Relaxed structures: Al10Ge2O19

In Al10Ge2O19, one O atom in 38 (site 15 of 15) was replaced by N, F or P. All runs used one cell of 62 atoms, in which the atoms and the lattice relaxed.

Al10Ge2O19 (Cmc21), relaxed in HSE06:
{"group": "Cmc2_1", "cell": {"a": 5.864, "b": 30.506, "c": 7.747}, "sites": [["Al", "4a", 0, 0.0283, 0.831], ["Al", "4a", 0, 0.0983, 0.161], ["Al", "4a", 0, 0.1444, 0.68], ["Al", "4a", 0, 0.2235, 0.3464], ["Al", "4a", 0, 0.4012, 0.6618], ["Al", "4a", 0, 0.4763, 0.3168], ["Al", "8b", 0.2432, 0.059, 0.4883], ["Al", "8b", 0.2467, 0.1852, 0.0155], ["Ge", "4a", 0, 0.2449, 0.7033], ["Ge", "4a", 0, 0.382, 0.2828], ["O", "4a", 0, 0.0249, 0.4156], ["O", "4a", 0, 0.072, 0.969], ["O", "4a", 0, 0.0979, 0.5616], ["O", "4a", 0, 0.1571, 0.1168], ["O", "4a", 0, 0.197, 0.5577], ["O", "4a", 0, 0.2179, 0.9056], ["O", "4a", 0, 0.2745, 0.4564], ["O", "4a", 0, 0.3465, 0.5876], ["O", "4a", 0, 0.402, 0.0755], ["O", "4a", 0, 0.4241, 0.4434], ["O", "4a", 0, 0.4744, 0.9222], ["O", "8b", 0.2444, 0.3477, 0.3047], ["O", "8b", 0.2462, 0.2236, 0.2163], ["O", "8b", 0.2466, 0.4105, 0.7756], ["O", "8b", 0.2488, 0.0321, 0.7049]]}

Al10Ge2O19 (Cmc21), relaxed in PBEsol:
{"group": "Cmc2_1", "cell": {"a": 5.904, "b": 30.479, "c": 7.751}, "sites": [["Al", "4a", 0, 0.0293, 0.6682], ["Al", "4a", 0, 0.0993, 0.3382], ["Al", "4a", 0, 0.1436, 0.8165], ["Al", "4a", 0, 0.2215, 0.1581], ["Al", "4a", 0, 0.4011, 0.8367], ["Al", "4a", 0, 0.4766, 0.1834], ["Al", "8b", 0.2426, 0.0589, 0.0112], ["Al", "8b", 0.2478, 0.1861, 0.4851], ["Ge", "4a", 0, 0.244, 0.8012], ["Ge", "4a", 0, 0.382, 0.2151], ["O", "4a", 0, 0.0242, 0.0831], ["O", "4a", 0, 0.0749, 0.5359], ["O", "4a", 0, 0.0972, 0.9379], ["O", "4a", 0, 0.1589, 0.375], ["O", "4a", 0, 0.1952, 0.9454], ["O", "4a", 0, 0.2175, 0.5959], ["O", "4a", 0, 0.2734, 0.0457], ["O", "4a", 0, 0.3462, 0.9129], ["O", "4a", 0, 0.4017, 0.4246], ["O", "4a", 0, 0.4248, 0.054], ["O", "4a", 0, 0.4739, 0.5777], ["O", "8b", 0.2444, 0.3474, 0.1937], ["O", "8b", 0.2472, 0.2241, 0.2866], ["O", "8b", 0.2475, 0.4103, 0.7234], ["O", "8b", 0.2489, 0.0319, 0.7948]]}

Al10Ge2O19 (Cmc21), relaxed in r2SCAN:
{"group": "Cmc2_1", "cell": {"a": 5.866, "b": 30.503, "c": 7.754}, "sites": [["Al", "4a", 0, 0.0284, 0.6694], ["Al", "4a", 0, 0.0984, 0.3394], ["Al", "4a", 0, 0.1443, 0.8198], ["Al", "4a", 0, 0.2233, 0.1533], ["Al", "4a", 0, 0.4014, 0.8383], ["Al", "4a", 0, 0.4764, 0.1832], ["Al", "8b", 0.2431, 0.0589, 0.012], ["Al", "8b", 0.2472, 0.1853, 0.484], ["Ge", "4a", 0, 0.2448, 0.7961], ["Ge", "4a", 0, 0.382, 0.2174], ["O", "4a", 0, 0.0247, 0.0844], ["O", "4a", 0, 0.0725, 0.5326], ["O", "4a", 0, 0.0978, 0.9387], ["O", "4a", 0, 0.1572, 0.3822], ["O", "4a", 0, 0.1967, 0.9423], ["O", "4a", 0, 0.218, 0.5933], ["O", "4a", 0, 0.2746, 0.0442], ["O", "4a", 0, 0.3465, 0.9113], ["O", "4a", 0, 0.4018, 0.4254], ["O", "4a", 0, 0.4242, 0.0565], ["O", "4a", 0, 0.4743, 0.5779], ["O", "8b", 0.2447, 0.3476, 0.1947], ["O", "8b", 0.2463, 0.2236, 0.2836], ["O", "8b", 0.2468, 0.4107, 0.7246], ["O", "8b", 0.249, 0.032, 0.7956]]}

Al10Ge2O19 (Cmc21), relaxed in r2SCAN+D3(BJ):
{"group": "Cmc2_1", "cell": {"a": 5.859, "b": 30.392, "c": 7.73}, "sites": [["Al", "4a", 0, 0.0287, 0.6698], ["Al", "4a", 0, 0.0986, 0.3395], ["Al", "4a", 0, 0.1441, 0.8188], ["Al", "4a", 0, 0.2228, 0.1541], ["Al", "4a", 0, 0.4014, 0.8381], ["Al", "4a", 0, 0.4764, 0.1834], ["Al", "8b", 0.2429, 0.0589, 0.0123], ["Al", "8b", 0.2474, 0.1856, 0.4837], ["Ge", "4a", 0, 0.2446, 0.7967], ["Ge", "4a", 0, 0.3819, 0.2172], ["O", "4a", 0, 0.0244, 0.0843], ["O", "4a", 0, 0.0734, 0.5348], ["O", "4a", 0, 0.0976, 0.9388], ["O", "4a", 0, 0.1576, 0.3797], ["O", "4a", 0, 0.1963, 0.9426], ["O", "4a", 0, 0.2181, 0.5928], ["O", "4a", 0, 0.2743, 0.0446], ["O", "4a", 0, 0.3464, 0.9108], ["O", "4a", 0, 0.4015, 0.4259], ["O", "4a", 0, 0.4244, 0.0562], ["O", "4a", 0, 0.4743, 0.578], ["O", "8b", 0.2447, 0.3475, 0.1942], ["O", "8b", 0.2467, 0.2237, 0.2837], ["O", "8b", 0.2472, 0.4108, 0.7248], ["O", "8b", 0.2491, 0.032, 0.796]]}

N substituting for O (site 15 of 15) in Al10Ge2O19 (Cmc21), 1 in 38, spin-polarized, relaxed in HSE06:
62
Lattice="5.8703 0 0 0 0.0154 7.7576 2.9352 -15.3091 -0.0303" pbc="T T T"
Al 4.38 -9.633 0.112
Al 7.361 -9.633 0.112
O 5.87 -6.045 0.435
O 5.87 -3.019 0.444
O 2.935 -3.007 0.566
O 5.87 -10.59 0.671
O 2.935 -10.505 0.883
Al 2.935 -12.305 1.226
Al 5.87 -12.256 1.237
Al 5.87 -4.436 1.365
Ge 5.87 -7.505 1.571
O 1.448 -0.999 1.56
O 4.422 -0.999 1.56
O 4.377 -8.462 1.671
O 7.363 -8.462 1.671
O 4.427 -12.551 2.117
O 7.313 -12.551 2.117
Ge 2.935 -3.647 2.161
O 1.498 -4.681 2.337
O 4.373 -4.681 2.337
Al 2.935 -0.798 2.427
Al 5.87 -0.823 2.56
Al 2.935 -8.453 2.684
O 5.87 -6.676 3.137
O 2.935 -14.511 3.196
N 5.87 -14.532 3.278
O 2.935 -2.37 3.408
O 2.935 -6.898 3.534
O 5.87 -2.154 3.638
Al 4.345 -13.468 3.777
Al 7.395 -13.468 3.777
Al 1.445 -5.667 3.985
Al 4.425 -5.667 3.985
O 2.935 -12.28 4.344
O 2.935 -9.258 4.323
O 5.87 -12.243 4.455
O 2.935 -4.709 4.542
O 5.87 -4.789 4.745
Al 2.935 -3.036 5.112
Al 5.87 -2.989 5.104
Al 2.935 -10.86 5.268
Ge 2.935 -7.79 5.448
O 4.403 -14.291 5.459
O 7.338 -14.291 5.459
O 1.442 -6.833 5.547
O 4.429 -6.833 5.547
O 1.492 -2.74 5.994
O 4.378 -2.74 5.994
Ge 5.87 -11.659 6.063
O 4.429 -10.621 6.242
O 7.312 -10.621 6.242
Al 5.87 -14.552 6.338
Al 2.935 -14.44 6.425
Al 5.87 -6.842 6.559
O 2.935 -8.611 7.019
O 2.935 -0.774 7.14
O 5.87 -0.768 7.069
O 5.87 -12.948 7.309
O 5.87 -8.392 7.414
O 2.935 -13.124 7.517
Al 1.425 -1.803 7.643
Al 4.446 -1.803 7.643

N substituting for O (site 15 of 15) in Al10Ge2O19 (Cmc21), 1 in 38, spin-polarized, relaxed in PBEsol:
62
Lattice="5.9051 0 0 0 0.0155 7.7672 2.9526 -15.3061 -0.0305" pbc="T T T"
Al 4.41 -9.613 0.11
Al 7.4 -9.613 0.11
O 5.905 -6.001 0.418
O 5.905 -2.999 0.45
O 2.953 -3.014 0.566
O 5.905 -10.586 0.665
O 2.953 -10.466 0.929
Al 2.953 -12.28 1.227
Al 5.905 -12.257 1.244
Al 5.905 -4.414 1.39
Ge 5.905 -7.484 1.547
O 1.459 -0.99 1.562
O 4.446 -0.99 1.562
O 4.408 -8.454 1.658
O 7.403 -8.454 1.658
O 4.448 -12.544 2.123
O 7.362 -12.544 2.123
Ge 2.953 -3.64 2.181
O 1.506 -4.684 2.352
O 4.399 -4.684 2.352
Al 2.953 -0.779 2.435
Al 5.905 -0.846 2.567
Al 2.953 -8.495 2.665
O 5.905 -6.667 3.135
O 2.953 -14.524 3.205
N 5.905 -14.51 3.286
O 2.953 -2.346 3.432
O 2.953 -6.921 3.527
O 5.905 -2.222 3.611
Al 4.371 -13.47 3.779
Al 7.439 -13.47 3.779
Al 1.458 -5.684 3.987
Al 4.447 -5.684 3.987
O 2.953 -12.296 4.348
O 2.953 -9.298 4.311
O 5.905 -12.231 4.458
O 2.953 -4.712 4.545
O 5.905 -4.828 4.801
Al 2.953 -3.036 5.13
Al 5.905 -3.013 5.117
Al 2.953 -10.88 5.293
Ge 2.953 -7.809 5.431
O 4.429 -14.295 5.462
O 7.381 -14.295 5.462
O 1.454 -6.84 5.537
O 4.451 -6.84 5.537
O 1.496 -2.745 6.012
O 4.409 -2.745 6.012
Ge 5.905 -11.658 6.083
Al 5.905 -14.558 6.34
O 4.453 -10.613 6.261
O 7.357 -10.613 6.261
Al 2.953 -14.42 6.433
Al 5.905 -6.796 6.544
O 2.953 -8.616 7.024
O 2.953 -0.789 7.146
O 5.905 -0.755 7.083
O 5.905 -12.968 7.331
O 5.905 -8.365 7.414
O 2.953 -13.056 7.487
Al 1.432 -1.802 7.658
Al 4.473 -1.802 7.658

N substituting for O (site 15 of 15) in Al10Ge2O19 (Cmc21), 1 in 38, spin-polarized, relaxed in r2SCAN:
62
Lattice="5.872 0 0 0 0.0158 7.7641 2.936 -15.3062 -0.0311" pbc="T T T"
Al 4.384 -9.629 0.116
Al 7.36 -9.629 0.116
O 5.872 -6.036 0.436
O 5.872 -3.014 0.443
O 2.936 -3.015 0.558
O 5.872 -10.59 0.68
O 2.936 -10.501 0.892
Al 2.936 -12.3 1.222
Al 5.872 -12.259 1.236
Al 5.872 -4.43 1.369
Ge 5.872 -7.499 1.577
O 1.451 -0.997 1.557
O 4.421 -0.997 1.557
O 4.379 -8.461 1.673
O 7.365 -8.461 1.673
O 4.427 -12.556 2.115
O 7.317 -12.556 2.115
Ge 2.936 -3.644 2.16
O 1.496 -4.68 2.344
O 4.376 -4.68 2.344
Al 2.936 -0.792 2.433
Al 5.872 -0.827 2.557
Al 2.936 -8.456 2.689
O 5.872 -6.678 3.149
O 2.936 -14.515 3.198
N 5.872 -14.527 3.282
O 2.936 -2.364 3.412
O 2.936 -6.894 3.531
O 5.872 -2.171 3.626
Al 4.347 -13.468 3.775
Al 7.397 -13.468 3.775
Al 1.448 -5.668 3.992
Al 4.424 -5.668 3.992
O 2.936 -12.281 4.343
O 2.936 -9.264 4.327
O 5.872 -12.231 4.451
O 2.936 -4.707 4.555
O 5.872 -4.792 4.758
Al 2.936 -3.032 5.116
Al 5.872 -2.992 5.105
Al 2.936 -10.863 5.272
O 4.405 -14.288 5.459
O 7.339 -14.288 5.459
Ge 2.936 -7.793 5.459
O 1.442 -6.831 5.552
O 4.43 -6.831 5.552
O 1.49 -2.732 5.997
O 4.382 -2.732 5.997
Ge 5.872 -11.656 6.065
Al 5.872 -14.55 6.342
O 4.428 -10.618 6.253
O 7.316 -10.618 6.253
Al 2.936 -14.434 6.425
Al 5.872 -6.836 6.567
O 2.936 -8.605 7.035
O 2.936 -0.776 7.143
O 5.872 -0.761 7.075
O 5.872 -12.95 7.314
O 5.872 -8.392 7.415
O 2.936 -13.106 7.508
Al 1.425 -1.801 7.646
Al 4.447 -1.801 7.646

N substituting for O (site 15 of 15) in Al10Ge2O19 (Cmc21), 1 in 38, spin-polarized, relaxed in r2SCAN+D3(BJ):
62
Lattice="5.864 0 0 0 0.0161 7.7406 2.932 -15.2524 -0.0317" pbc="T T T"
Al 4.379 -9.589 0.119
Al 7.349 -9.589 0.119
O 5.864 -6.004 0.433
O 5.864 -3 0.44
O 2.932 -3.011 0.552
O 5.864 -10.55 0.682
O 2.932 -10.454 0.905
Al 2.932 -12.251 1.218
Al 5.864 -12.217 1.233
Al 5.864 -4.409 1.372
O 1.45 -0.99 1.548
O 4.414 -0.99 1.548
Ge 5.864 -7.468 1.569
O 4.375 -8.429 1.669
O 7.353 -8.429 1.669
O 4.419 -12.516 2.107
O 7.309 -12.516 2.107
Ge 2.932 -3.634 2.155
O 1.494 -4.667 2.341
O 4.37 -4.667 2.341
Al 2.932 -0.788 2.423
Al 5.864 -0.831 2.546
Al 2.932 -8.44 2.677
O 5.864 -6.657 3.144
O 2.932 -14.471 3.189
N 5.864 -14.475 3.272
O 2.932 -2.352 3.402
O 2.932 -6.877 3.518
O 5.864 -2.186 3.599
Al 4.34 -13.421 3.761
Al 7.387 -13.421 3.761
Al 1.447 -5.655 3.982
Al 4.417 -5.655 3.982
O 2.932 -12.24 4.327
O 2.932 -9.241 4.313
O 5.864 -12.18 4.432
O 2.932 -4.692 4.545
O 5.864 -4.784 4.76
Al 2.932 -3.019 5.101
Al 5.864 -2.988 5.088
Al 2.932 -10.83 5.263
O 4.4 -14.238 5.438
O 7.328 -14.238 5.438
Ge 2.932 -7.77 5.439
O 1.442 -6.81 5.535
O 4.421 -6.81 5.535
Ge 5.864 -11.613 6.046
O 1.486 -2.72 5.978
O 4.377 -2.72 5.978
O 4.422 -10.578 6.237
O 7.306 -10.578 6.237
Al 5.864 -14.499 6.32
Al 2.932 -14.376 6.402
Al 5.864 -6.797 6.543
O 2.932 -8.573 7.019
O 2.932 -0.775 7.119
O 5.864 -0.752 7.052
O 5.864 -12.908 7.293
O 5.864 -8.355 7.391
O 2.932 -13.036 7.469
Al 1.422 -1.794 7.62
Al 4.442 -1.794 7.62

F substituting for O (site 15 of 15) in Al10Ge2O19 (Cmc21), 1 in 38, spin-polarized, relaxed in HSE06:
62
Lattice="5.8503 0 0 0 0.0285 7.757 2.9252 -15.4387 -0.0561" pbc="T T T"
Al 4.383 -9.728 0.108
Al 7.318 -9.728 0.108
O 5.85 -5.785 0.081
O 5.85 -10.761 0.602
O 5.85 -2.897 0.572
O 2.925 -10.72 0.747
O 2.925 -2.87 0.726
Al 2.925 -12.464 1.158
Al 5.85 -12.402 1.167
Al 5.85 -4.483 1.215
O 1.426 -0.834 1.576
O 4.424 -0.834 1.576
O 4.375 -8.719 1.745
O 7.326 -8.719 1.745
Ge 5.85 -7.598 1.688
O 4.43 -12.748 2.082
O 7.271 -12.748 2.082
Ge 2.925 -3.745 2.234
O 1.459 -4.728 2.294
O 4.391 -4.728 2.294
Al 2.925 -0.906 2.382
Al 5.85 -0.754 2.599
Al 2.925 -8.488 2.701
F 5.85 -14.8 3.224
O 2.925 -14.557 3.207
O 5.85 -6.798 3.306
O 2.925 -2.373 3.434
O 2.925 -6.908 3.482
Al 4.274 -13.468 3.785
Al 7.427 -13.468 3.785
O 5.85 -1.987 3.766
Al 1.419 -5.716 3.975
Al 4.431 -5.716 3.975
O 2.925 -12.293 4.306
O 2.925 -9.27 4.349
O 5.85 -12.472 4.388
O 2.925 -4.697 4.457
O 5.85 -4.743 4.666
Al 5.85 -2.996 5.133
Al 2.925 -10.853 5.238
Al 2.925 -3.072 5.151
O 4.394 -14.407 5.371
O 7.306 -14.407 5.371
Ge 2.925 -7.816 5.489
O 1.46 -6.849 5.554
O 4.391 -6.849 5.554
Ge 5.85 -11.774 6.01
O 1.493 -2.779 6.057
O 4.358 -2.779 6.057
O 4.431 -10.751 6.164
O 7.269 -10.751 6.164
Al 5.85 -14.675 6.292
Al 2.925 -14.597 6.353
Al 5.85 -6.919 6.581
O 2.925 -8.727 7.015
O 5.85 -0.77 7.032
O 2.925 -0.753 7.136
O 5.85 -13.083 7.238
O 5.85 -8.552 7.287
O 2.925 -13.333 7.49
Al 1.411 -1.78 7.679
Al 4.44 -1.78 7.679

F substituting for O (site 15 of 15) in Al10Ge2O19 (Cmc21), 1 in 38, spin-polarized, relaxed in PBEsol:
62
Lattice="5.8843 0 0 0 0.0306 7.7669 2.9421 -15.4487 -0.0603" pbc="T T T"
Al 4.408 -9.729 0.088
Al 7.361 -9.729 0.088
O 5.884 -5.808 0.11
O 5.884 -10.768 0.583
O 5.884 -2.891 0.597
O 2.942 -10.715 0.748
O 2.942 -2.85 0.783
Al 2.942 -12.468 1.155
Al 5.884 -12.41 1.169
Al 5.884 -4.481 1.238
Ge 5.884 -7.576 1.646
O 1.426 -0.806 1.567
O 4.458 -0.806 1.567
O 4.396 -8.715 1.713
O 7.372 -8.715 1.713
O 4.453 -12.75 2.084
O 7.315 -12.75 2.084
O 1.462 -4.742 2.304
O 4.422 -4.742 2.304
Ge 2.942 -3.747 2.303
Al 2.942 -0.898 2.361
Al 5.884 -0.761 2.609
Al 2.942 -8.509 2.676
F 5.884 -14.788 3.212
O 2.942 -14.569 3.208
O 5.884 -6.803 3.306
O 2.942 -6.923 3.496
O 2.942 -2.324 3.475
Al 4.302 -13.482 3.786
Al 7.466 -13.482 3.786
O 5.884 -2.015 3.771
Al 1.419 -5.724 3.974
Al 4.465 -5.724 3.974
O 2.942 -12.315 4.315
O 2.942 -9.3 4.324
O 5.884 -12.479 4.387
O 2.942 -4.668 4.416
O 5.884 -4.757 4.697
Al 2.942 -10.868 5.247
Al 2.942 -3.05 5.178
Al 5.884 -3.005 5.163
O 4.423 -14.437 5.367
O 7.346 -14.437 5.367
Ge 2.942 -7.819 5.457
O 1.475 -6.825 5.559
O 4.409 -6.825 5.559
Ge 5.884 -11.786 6.024
O 1.5 -2.81 6.099
O 4.385 -2.81 6.099
O 4.459 -10.749 6.168
O 7.309 -10.749 6.168
Al 5.884 -14.698 6.294
Al 2.942 -14.607 6.35
Al 5.884 -6.907 6.568
O 2.942 -8.74 6.994
O 5.884 -0.783 7.028
O 2.942 -0.779 7.14
O 5.884 -13.114 7.255
O 5.884 -8.546 7.276
O 2.942 -13.321 7.475
Al 1.417 -1.782 7.705
Al 4.467 -1.782 7.705

F substituting for O (site 15 of 15) in Al10Ge2O19 (Cmc21), 1 in 38, spin-polarized, relaxed in r2SCAN:
62
Lattice="5.8483 0 0 0 0.0278 7.7651 2.9242 -15.4341 -0.0549" pbc="T T T"
Al 4.383 -9.725 0.113
Al 7.314 -9.725 0.113
O 5.848 -5.757 0.062
O 5.848 -10.76 0.61
O 5.848 -2.887 0.584
O 2.924 -2.876 0.723
O 2.924 -10.715 0.757
Al 2.924 -12.462 1.156
Al 5.848 -12.404 1.165
Al 5.848 -4.476 1.219
O 1.43 -0.826 1.576
O 4.418 -0.826 1.576
O 4.376 -8.717 1.749
O 7.32 -8.717 1.749
Ge 5.848 -7.591 1.694
O 4.428 -12.754 2.08
O 7.269 -12.754 2.08
Ge 2.924 -3.741 2.238
O 1.455 -4.727 2.301
O 4.393 -4.727 2.301
Al 2.924 -0.895 2.394
Al 5.848 -0.759 2.598
Al 2.924 -8.485 2.707
F 5.848 -14.78 3.232
O 2.924 -14.56 3.21
O 5.848 -6.805 3.318
O 2.924 -2.362 3.444
O 2.924 -6.9 3.476
Al 4.275 -13.47 3.785
Al 7.422 -13.47 3.785
O 5.848 -1.999 3.763
Al 1.422 -5.718 3.981
Al 4.426 -5.718 3.981
O 2.924 -12.294 4.307
O 5.848 -12.462 4.386
O 2.924 -9.273 4.354
O 2.924 -4.694 4.468
O 5.848 -4.747 4.674
Al 5.848 -3.002 5.139
Al 2.924 -10.856 5.241
Al 2.924 -3.069 5.161
O 4.394 -14.409 5.371
O 7.302 -14.409 5.371
Ge 2.924 -7.819 5.504
O 1.46 -6.847 5.561
O 4.389 -6.847 5.561
Ge 5.848 -11.772 6.014
O 1.489 -2.778 6.069
O 4.359 -2.778 6.069
O 4.427 -10.748 6.176
O 7.269 -10.748 6.176
Al 5.848 -14.675 6.298
Al 2.924 -14.592 6.355
Al 5.848 -6.915 6.589
O 2.924 -8.722 7.035
O 5.848 -0.765 7.042
O 2.924 -0.758 7.141
O 5.848 -13.086 7.245
O 5.848 -8.551 7.293
O 2.924 -13.316 7.482
Al 1.411 -1.779 7.689
Al 4.437 -1.779 7.689

F substituting for O (site 15 of 15) in Al10Ge2O19 (Cmc21), 1 in 38, spin-polarized, relaxed in r2SCAN+D3(BJ):
62
Lattice="5.8375 0 0 0 0.0284 7.7436 2.9187 -15.3846 -0.0561" pbc="T T T"
Al 4.375 -9.693 0.112
Al 7.3 -9.693 0.112
O 5.837 -5.729 0.056
O 5.837 -10.727 0.606
O 5.837 -2.87 0.595
O 2.919 -2.865 0.73
O 2.919 -10.679 0.759
Al 2.919 -12.424 1.149
Al 5.837 -12.369 1.158
Al 5.837 -4.459 1.22
O 1.428 -0.812 1.566
O 4.41 -0.812 1.566
O 4.372 -8.691 1.745
O 7.303 -8.691 1.745
Ge 5.837 -7.565 1.688
O 4.419 -12.717 2.07
O 7.256 -12.717 2.07
Ge 2.919 -3.73 2.245
O 1.451 -4.716 2.297
O 4.386 -4.716 2.297
Al 2.919 -0.886 2.385
Al 5.837 -0.759 2.588
Al 2.919 -8.462 2.696
F 5.837 -14.725 3.22
O 2.919 -14.516 3.198
O 5.837 -6.792 3.315
O 2.919 -2.344 3.442
O 2.919 -6.878 3.464
Al 4.268 -13.428 3.769
Al 7.406 -13.428 3.769
O 5.837 -1.998 3.751
Al 1.418 -5.701 3.97
Al 4.419 -5.701 3.97
O 2.919 -12.256 4.29
O 2.919 -9.246 4.339
O 5.837 -12.416 4.368
O 2.919 -4.673 4.45
O 5.837 -4.734 4.665
Al 5.837 -2.995 5.13
Al 2.919 -10.824 5.225
Al 2.919 -3.054 5.153
O 4.388 -14.368 5.349
O 7.287 -14.368 5.349
Ge 2.919 -7.794 5.487
O 1.459 -6.82 5.547
O 4.378 -6.82 5.547
Ge 5.837 -11.733 5.995
O 1.485 -2.777 6.061
O 4.352 -2.777 6.061
O 4.419 -10.709 6.158
O 7.256 -10.709 6.158
Al 5.837 -14.632 6.276
Al 2.919 -14.545 6.329
Al 5.837 -6.887 6.568
O 2.919 -8.688 7.02
O 5.837 -0.764 7.017
O 2.919 -0.761 7.117
O 5.837 -13.049 7.221
O 5.837 -8.521 7.269
O 2.919 -13.263 7.447
Al 1.409 -1.773 7.671
Al 4.429 -1.773 7.671

P substituting for O (site 15 of 15) in Al10Ge2O19 (Cmc21), 1 in 38, spin-polarized, relaxed in HSE06:
62
Lattice="5.8663 0 0 0 0.1044 7.8168 2.9331 -15.472 -0.2073" pbc="T T T"
O 2.933 -13.462 -0.002
Al 4.388 -9.766 0.04
Al 7.344 -9.766 0.04
O 5.866 -6.183 0.327
O 5.866 -3.096 0.28
O 2.933 -2.995 0.469
O 5.866 -10.693 0.64
O 2.933 -10.628 0.803
Al 5.866 -12.376 1.171
Al 5.866 -4.536 1.178
Al 2.933 -12.402 1.283
O 1.372 -0.958 1.393
O 4.494 -0.958 1.393
Ge 5.866 -7.589 1.535
O 4.365 -8.535 1.599
O 7.367 -8.535 1.599
Ge 2.933 -3.845 1.968
O 4.461 -12.594 2.138
O 7.272 -12.594 2.138
Al 2.933 -1.055 2.119
O 1.484 -4.832 2.156
O 4.382 -4.832 2.156
Al 5.866 -0.653 2.513
Al 2.933 -8.479 2.636
O 5.866 -6.764 3.102
O 2.933 -14.514 3.155
O 2.933 -2.574 3.16
O 2.933 -6.923 3.479
O 5.866 -2.016 3.56
P 5.866 -15.259 3.71
Al 4.3 -13.346 3.809
Al 7.432 -13.346 3.809
Al 1.438 -5.687 3.907
Al 4.429 -5.687 3.907
O 2.933 -12.156 4.239
O 2.933 -9.246 4.298
O 5.866 -12.246 4.405
O 2.933 -4.728 4.443
O 5.866 -4.735 4.56
Al 2.933 -3 4.944
Al 5.866 -2.928 4.978
Al 2.933 -10.808 5.268
Ge 2.933 -7.779 5.417
O 1.434 -6.822 5.51
O 4.433 -6.822 5.51
O 4.322 -14.008 5.551
O 7.41 -14.008 5.551
O 1.502 -2.714 5.879
O 4.364 -2.714 5.879
Al 5.866 -14.701 6.044
Ge 5.866 -11.772 6.075
O 4.432 -10.692 6.242
O 7.301 -10.692 6.242
Al 2.933 -14.439 6.527
Al 5.866 -6.925 6.533
O 5.866 -0.714 6.931
O 2.933 -8.651 6.967
O 2.933 -0.722 7.113
O 5.866 -12.992 7.346
O 5.866 -8.459 7.371
Al 1.402 -1.747 7.535
Al 4.464 -1.747 7.535

P substituting for O (site 15 of 15) in Al10Ge2O19 (Cmc21), 1 in 38, spin-polarized, relaxed in PBEsol:
62
Lattice="5.8902 0 0 0 0.1019 7.8404 2.9451 -15.4738 -0.2028" pbc="T T T"
O 2.945 -13.429 0.005
Al 4.41 -9.758 0.042
Al 7.371 -9.758 0.042
O 5.89 -6.153 0.311
O 5.89 -3.085 0.274
O 2.945 -2.994 0.472
O 5.89 -10.698 0.645
O 2.945 -10.596 0.848
Al 5.89 -12.385 1.194
Al 5.89 -4.52 1.193
Al 2.945 -12.376 1.308
O 1.37 -0.945 1.382
O 4.521 -0.945 1.382
Ge 5.89 -7.578 1.519
O 4.383 -8.535 1.587
O 7.398 -8.535 1.587
Ge 2.945 -3.837 1.992
Al 2.945 -1.026 2.103
O 4.474 -12.585 2.167
O 7.306 -12.585 2.167
O 1.487 -4.839 2.169
O 4.403 -4.839 2.169
Al 5.89 -0.678 2.523
Al 2.945 -8.517 2.629
O 5.89 -6.768 3.108
O 2.945 -14.559 3.201
O 2.945 -2.538 3.173
O 2.945 -6.944 3.484
O 5.89 -2.078 3.538
P 5.89 -15.22 3.705
Al 4.326 -13.348 3.837
Al 7.455 -13.348 3.837
Al 1.445 -5.701 3.912
Al 4.445 -5.701 3.912
O 2.945 -12.172 4.259
O 2.945 -9.283 4.299
O 5.89 -12.234 4.425
O 2.945 -4.724 4.436
O 5.89 -4.762 4.6
Al 2.945 -2.991 4.954
Al 5.89 -2.95 4.995
Al 2.945 -10.826 5.306
Ge 2.945 -7.796 5.414
O 1.441 -6.823 5.514
O 4.449 -6.823 5.514
O 4.342 -13.997 5.591
O 7.438 -13.997 5.591
O 1.508 -2.721 5.9
O 4.382 -2.721 5.9
Al 5.89 -14.71 6.069
Ge 5.89 -11.798 6.121
O 4.447 -10.703 6.283
O 7.333 -10.703 6.283
Al 5.89 -6.904 6.539
Al 2.945 -14.434 6.57
O 5.89 -0.717 6.934
O 2.945 -8.666 6.981
O 2.945 -0.737 7.129
O 5.89 -13.033 7.399
O 5.89 -8.449 7.39
Al 1.406 -1.755 7.554
Al 4.485 -1.755 7.554

P substituting for O (site 15 of 15) in Al10Ge2O19 (Cmc21), 1 in 38, spin-polarized, relaxed in r2SCAN:
62
Lattice="5.8671 0 0 0 0.1078 7.8265 2.9335 -15.4661 -0.2142" pbc="T T T"
O 2.934 -13.463 0
Al 4.392 -9.76 0.038
Al 7.342 -9.76 0.038
O 5.867 -6.176 0.324
O 5.867 -3.09 0.277
O 2.934 -3.006 0.449
O 5.867 -10.692 0.644
O 2.934 -10.623 0.806
Al 5.867 -12.376 1.171
Al 5.867 -4.53 1.178
Al 2.934 -12.394 1.282
O 1.375 -0.953 1.387
O 4.492 -0.953 1.387
Ge 5.867 -7.582 1.542
O 4.366 -8.533 1.597
O 7.368 -8.533 1.597
Ge 2.934 -3.841 1.959
O 4.461 -12.592 2.139
O 7.273 -12.592 2.139
Al 2.934 -1.039 2.127
O 1.482 -4.831 2.159
O 4.385 -4.831 2.159
Al 5.867 -0.652 2.506
Al 2.934 -8.478 2.637
O 5.867 -6.765 3.113
O 2.934 -14.514 3.156
O 2.934 -2.568 3.154
O 2.934 -6.916 3.474
O 5.867 -2.023 3.549
P 5.867 -15.25 3.716
Al 4.303 -13.34 3.809
Al 7.432 -13.34 3.809
Al 1.441 -5.684 3.911
Al 4.426 -5.684 3.911
O 2.934 -12.151 4.235
O 2.934 -9.247 4.301
O 5.867 -12.23 4.401
O 2.934 -4.723 4.452
O 5.867 -4.732 4.566
Al 2.934 -2.994 4.943
Al 5.867 -2.928 4.976
Al 2.934 -10.807 5.271
Ge 2.934 -7.776 5.426
O 1.434 -6.815 5.514
O 4.433 -6.815 5.514
O 4.322 -13.989 5.557
O 7.412 -13.989 5.557
O 1.502 -2.705 5.879
O 4.365 -2.705 5.879
Al 5.867 -14.687 6.052
Ge 5.867 -11.769 6.08
O 4.429 -10.689 6.252
O 7.305 -10.689 6.252
Al 2.934 -14.429 6.531
Al 5.867 -6.917 6.54
O 5.867 -0.71 6.931
O 2.934 -8.641 6.982
O 2.934 -0.719 7.117
O 5.867 -12.993 7.355
O 5.867 -8.458 7.366
Al 1.404 -1.745 7.536
Al 4.463 -1.745 7.536
